Relaxed structures: Ga2AlN3

In Ga2AlN3, a fraction x of the Al atoms was replaced by Sc. Every composition used one cell of 12 atoms with 2 of these sites, and the atoms and the lattice relaxed.

Ga2AlN3 (Cm), relaxed in PBE:
{"group": "Cm", "cell": {"a": 11.734, "b": 3.188, "c": 7.566, "beta": 105.1}, "sites": [["Al", "2a", 0.2792, 0, 0.0561], ["Al", "2a", 0.4446, 0.5, 0.3866], ["Ga", "2a", 0.0557, 0.5, 0.1125], ["Ga", "2a", 0.1114, 0.5, 0.7217], ["Ga", "2a", 0.2237, 0, 0.4426], ["Ga", "2a", 0.3881, 0.5, 0.7778], ["N", "2a", 0.0939, 0, 0.5643], ["N", "2a", 0.155, 0, 0.1773], ["N", "2a", 0.2638, 0.5, 0.9109], ["N", "2a", 0.3224, 0.5, 0.5118], ["N", "2a", 0.4272, 0, 0.2399], ["N", "2a", 0.485, 0, 0.8485]]}

Ga2AlN3 (Cm), relaxed in r2SCAN+D3(BJ):
{"group": "Cm", "cell": {"a": 11.58, "b": 3.148, "c": 7.469, "beta": 105.07}, "sites": [["Al", "2a", 0.2791, 0, 0.0559], ["Al", "2a", 0.4447, 0.5, 0.3867], ["Ga", "2a", 0.0557, 0.5, 0.1124], ["Ga", "2a", 0.1115, 0.5, 0.7218], ["Ga", "2a", 0.2236, 0, 0.4428], ["Ga", "2a", 0.3881, 0.5, 0.7777], ["N", "2a", 0.0941, 0, 0.5648], ["N", "2a", 0.1548, 0, 0.1775], ["N", "2a", 0.2637, 0.5, 0.9103], ["N", "2a", 0.3222, 0.5, 0.512], ["N", "2a", 0.4273, 0, 0.2397], ["N", "2a", 0.4851, 0, 0.8485]]}

Ga4ScAlN6 (Cm), relaxed in r2SCAN+D3(BJ):
{"group": "Cm", "cell": {"a": 11.743, "b": 3.211, "c": 7.607, "beta": 104.36}, "sites": [["Al", "2a", 0.2764, 0, 0.051], ["Ga", "2a", 0.057, 0.5, 0.105], ["Ga", "2a", 0.1147, 0.5, 0.727], ["Ga", "2a", 0.2234, 0, 0.4469], ["Ga", "2a", 0.3873, 0.5, 0.7815], ["N", "2a", 0.1035, 0, 0.5812], ["N", "2a", 0.1544, 0, 0.1804], ["N", "2a", 0.2619, 0.5, 0.9128], ["N", "2a", 0.3157, 0.5, 0.5212], ["N", "2a", 0.4242, 0, 0.2141], ["N", "2a", 0.4845, 0, 0.8457], ["Sc", "2a", 0.447, 0.5, 0.3833]]}

Ga2ScN3 (Cm), relaxed in PBE:
{"group": "Cm", "cell": {"a": 12.076, "b": 3.322, "c": 7.833, "beta": 104.13}, "sites": [["Ga", "2a", 0.0547, 0.5, 0.1095], ["Ga", "2a", 0.1135, 0.5, 0.7228], ["Ga", "2a", 0.223, 0, 0.4509], ["Ga", "2a", 0.3894, 0.5, 0.7737], ["N", "2a", 0.1027, 0, 0.5828], ["N", "2a", 0.1456, 0, 0.1904], ["N", "2a", 0.2622, 0.5, 0.8907], ["N", "2a", 0.3161, 0.5, 0.5161], ["N", "2a", 0.4305, 0, 0.2297], ["N", "2a", 0.4856, 0, 0.8474], ["Sc", "2a", 0.2757, 0, 0.0489], ["Sc", "2a", 0.4508, 0.5, 0.3872]]}

Ga2ScN3 (Cm), relaxed in r2SCAN+D3(BJ):
{"group": "Cm", "cell": {"a": 11.917, "b": 3.284, "c": 7.737, "beta": 103.98}, "sites": [["Ga", "2a", 0.0544, 0.5, 0.109], ["Ga", "2a", 0.1136, 0.5, 0.7227], ["Ga", "2a", 0.2235, 0, 0.4513], ["Ga", "2a", 0.3898, 0.5, 0.7734], ["N", "2a", 0.1037, 0, 0.5845], ["N", "2a", 0.1443, 0, 0.1919], ["N", "2a", 0.2622, 0.5, 0.8892], ["N", "2a", 0.3159, 0.5, 0.5166], ["N", "2a", 0.4303, 0, 0.2285], ["N", "2a", 0.4857, 0, 0.8474], ["Sc", "2a", 0.2749, 0, 0.0484], ["Sc", "2a", 0.4518, 0.5, 0.3871]]}
